Relaxed structures: Ta4Mn

In Ta4Mn, every Ta atom was replaced by Nb or Hf. Each began in the structure of Ta4Mn, and the atoms and the lattice relaxed within its symmetry.

Ta4Mn (I4/m), relaxed in BEEF-vdW (VASP):
{"group": "I4/m", "cell": {"a": 7.308, "c": 3.155}, "sites": [["Mn", "2a", 0, 0, 0], ["Ta", "8h", 0.0901, 0.7139, 0.5]]}

Nb4Mn (I4/m), relaxed in BEEF-vdW (VASP):
{"group": "I4/m", "cell": {"a": 7.238, "c": 3.194}, "sites": [["Mn", "2a", 0, 0, 0], ["Nb", "8h", 0.0946, 0.7106, 0.5]]}
